CsLiHgF6 (P3m1)

This crystal was modelled from CsRbHgF6 (P3m1) by replacing Rb by Li.

We optimised the atoms and lattice with plane-wave r2SCAN in our DFT code, keeping the symmetry. We then ran mTASK (VASP) on the result. For comparison we relaxed it with the hybrid HSE06 (our DFT code) and the machine-learned potential PET-MAD-S 1.6.

Computing times, on virtual CPUs of a shared AMD EPYC server
Method | k-points | One run
r2SCAN (our DFT code) | 7×7×7 | 60 s on 1 CPU
r2SCAN+rVV10 (VASP) | 7×7×7 | not given
mTASK (VASP) | 7×7×7 | not given
HSE06 (our DFT code) | 7×7×7 | 52 s on 8 CPUs
PET-MAD-S 1.6 | n/a | under 1 s on 1 CPU
One run is the wall time to compute the 9-atom cell from scratch, at fixed geometry with those k-points, plus any analysis of its bands, orbitals and charges, which differs between methods.

An atom moved by 1.6 Å as the cell relaxed, so its bonds may not be those that it was built with. A machine-learned potential finds that this structure, once disturbed, distorts and gains at least 47 meV per atom. Relaxed with PBEsol (VASP) in place of PBEsol (our DFT code), this cell has proportions that differ by 3%, so its geometry is uncertain. HSE06 tends to make a metal's bands too wide and its moments too large, so a GGA is often nearer to measurement. mTASK is a more strongly nonlocal form of the meta-GGA TASK, made for the gaps of low-dimensional materials. The density of states is a broadened average over interpolated bands, and can be 20% or more from the value at the Fermi level itself. A review of the runs doubts the density of states, as the average over energy may be far from the value at the Fermi level itself, and can even change the other way.

The crystal is trigonal, P3m1 (No. 156), with a = 5.936 Å, c = 5.753 Å. Its sites are F 3d (0.0082, 0.5041, 0.851), 3d (0.3202, 0.1601, 0.470); Li 1b (1/3, 2/3, 0.721); Cs 1a (0, 0, 0.030); Hg 1c (2/3, 1/3, 0.647).

Property | r2SCAN | HSE06 | PET-MAD-S 1.6 | mTASK
Formation energy (eV/atom) | −1.874 | −1.656 | −1.912 | n/a
Volume per atom (Å³) | 19.51 | 20.65 | 19.35 | n/a
Density of states at E_F (states/eV per atom) | 0.87 | 0.76 | n/a | 0.95
Highest phonon at Γ (cm⁻¹) | 482 | 494 | 483 | n/a

It has no band gap in r2SCAN, and the states at the Fermi level are mainly F p and Hg d. It has none in HSE06 either. Local-orbital LDA in the program SIESTA has no result, as it relaxes the crystal to another structure.

At 0 K, r2SCAN finds it unstable, with imaginary vibration at the zone centre (down to 83i cm⁻¹).